Relaxed structures: WSe2

In a sheet of WSe2, one W atom in 12 was replaced by V, Ga or Mo. All runs used one cell of 36 atoms, in which the atoms and the in-plane lattice relaxed.

V substituting for W in a sheet of WSe2, 1 in 12, relaxed in PBEsol (GPAW):
36
Lattice="0 11.3208 0 -9.8041 -5.6604 0 0 0 16.3727" pbc="T T F"
Se -8.204 -4.698 6.542
Se -6.538 -1.888 6.51
Se -3.268 -1.885 6.507
Se -8.172 0.943 6.507
Se -4.901 0.942 6.507
Se -1.6 0.963 6.542
Se 0 3.735 6.542
Se -6.536 3.775 6.507
Se -3.266 3.773 6.51
Se -4.903 6.603 6.507
Se -1.633 6.603 6.507
Se 0 9.436 6.51
W -8.167 -0.938 8.186
W -4.902 -0.943 8.186
W -6.536 1.887 8.186
W -3.275 1.887 8.186
V 0 1.887 8.186
W -8.167 4.711 8.186
W -4.902 4.717 8.186
W -1.638 4.723 8.186
W -6.53 7.547 8.186
W -3.268 7.547 8.186
W 0 7.547 8.186
W -1.637 10.372 8.186
Se -8.204 -4.698 9.83
Se -1.6 0.963 9.83
Se 0 3.735 9.83
Se -6.538 -1.888 9.863
Se -3.268 -1.885 9.865
Se -8.172 0.943 9.865
Se -4.901 0.942 9.865
Se -6.536 3.775 9.865
Se -3.266 3.773 9.863
Se -4.903 6.603 9.865
Se -1.633 6.603 9.865
Se 0 9.436 9.863

Ga substituting for W in a sheet of WSe2, 1 in 12, spin-polarized, relaxed in PBEsol (GPAW):
36
Lattice="0 11.4483 0 -9.9145 -5.7242 0 0 0 16.3727" pbc="T T F"
Se -6.645 -1.929 6.536
Se -3.36 -1.939 6.497
Se -5.011 0.922 6.497
Se -8.263 1.017 6.497
Se -6.555 3.786 6.497
Se -3.269 3.796 6.536
Se -4.903 6.646 6.497
Se -1.651 6.741 6.497
Se 0 9.581 6.536
Se -1.744 0.901 6.558
Se 0 3.922 6.558
Se -8.171 6.625 6.558
W -4.98 -0.967 8.186
W -8.228 -0.833 8.186
W -6.61 1.908 8.186
W -3.427 1.877 8.186
Ga 0 1.908 8.186
W -8.174 4.68 8.186
W -4.935 4.757 8.186
W -1.687 4.891 8.186
W -6.488 7.601 8.186
W -3.305 7.632 8.186
W 0 7.658 8.186
W -1.74 10.404 8.186
Se -6.645 -1.929 9.837
Se -1.744 0.901 9.815
Se -3.269 3.796 9.837
Se 0 3.922 9.815
Se -8.171 6.625 9.815
Se 0 9.581 9.837
Se -3.36 -1.939 9.875
Se -5.011 0.922 9.875
Se -8.263 1.017 9.875
Se -6.555 3.786 9.875
Se -4.903 6.646 9.875
Se -1.651 6.741 9.875

Mo substituting for W in a sheet of WSe2, 1 in 12, relaxed in PBEsol (GPAW):
36
Lattice="0 11.3276 0 -9.81 -5.6638 0 0 0 16.3727" pbc="T T F"
Se -8.177 -4.719 6.515
Se -6.543 -1.89 6.513
Se -3.272 -1.888 6.511
Se -8.176 0.946 6.511
Se -4.906 0.942 6.511
Se -1.633 0.945 6.515
Se -6.538 3.776 6.511
Se -3.267 3.774 6.513
Se 0 3.774 6.515
Se -4.904 6.606 6.511
Se -1.634 6.61 6.511
Se 0 9.443 6.513
W -8.179 -0.943 8.186
W -4.907 -0.945 8.186
W -1.638 -0.941 8.186
W -6.54 1.888 8.186
W -3.269 1.884 8.186
Mo 0 1.888 8.186
W -8.172 4.723 8.186
W -4.902 4.718 8.186
W -1.631 4.721 8.186
W -6.541 7.548 8.186
W -3.27 7.552 8.186
W 0 7.555 8.186
Se -8.177 -4.719 9.858
Se -6.543 -1.89 9.86
Se -3.272 -1.888 9.861
Se -8.176 0.946 9.861
Se -4.906 0.942 9.861
Se -1.633 0.945 9.858
Se -6.538 3.776 9.861
Se -3.267 3.774 9.86
Se 0 3.774 9.858
Se -4.904 6.606 9.861
Se -1.634 6.61 9.861
Se 0 9.443 9.86
